Crystal record: Zr3NbSe8 (Pmm2)

This crystal was derived from Zr3TiO8 (Pmm2; itself made from ZrO2 by substitution) by replacing O by Se, then replacing Ti by Nb.

PBE+D3(BJ): plane-wave DFT (VASP), gave the structure

Computing times, on virtual CPUs of a shared server
Method | k-points | One run
PBE+D3(BJ) (VASP) | 9×3×4 | 3.6 min on 4 CPUs
One run is the wall time to compute the 12-atom cell from scratch, at fixed geometry with those k-points, plus any analysis of its bands, orbitals and charges, which differs between methods.

The density of states is a broadened average over interpolated bands, and can be 20% or more from the value at the Fermi level itself.

data_Zr3NbSe8
_symmetry_space_group_name_H-M 'Pmm2'
_symmetry_Int_Tables_number 25
_cell_length_a 3.65
_cell_length_b 10.731
_cell_length_c 7.473
_cell_angle_alpha 90
_cell_angle_beta 90
_cell_angle_gamma 90
loop_
_atom_site_label
_atom_site_fract_x
_atom_site_fract_y
_atom_site_fract_z
Se1 0 0 0.3869
Se2 0 0 0.8841
Se3 0.5 0.246 0.6101
Se4 0.5 0.2453 0.1312
Se5 0 0.5 0.3633
Se6 0 0.5 0.8823
Nb1 0.5 0 0.6171
Zr1 0 0.2493 0.8917
Zr2 0.5 0.5 0.6006

Property | PBE+D3(BJ)
Formation energy (eV/atom) | −1.037
Volume per atom (Å³) | 24.39
Density of states within 0.4 eV of E_F (states/eV per atom) | 0.28

It has no band gap in PBE+D3(BJ), and the states at the Fermi level are mainly Nb d, Se p and Zr d. The tight-binding model GFN1-xTB disagrees on the density of states within 0.4 eV of E_F, giving 0.67 states/eV per atom.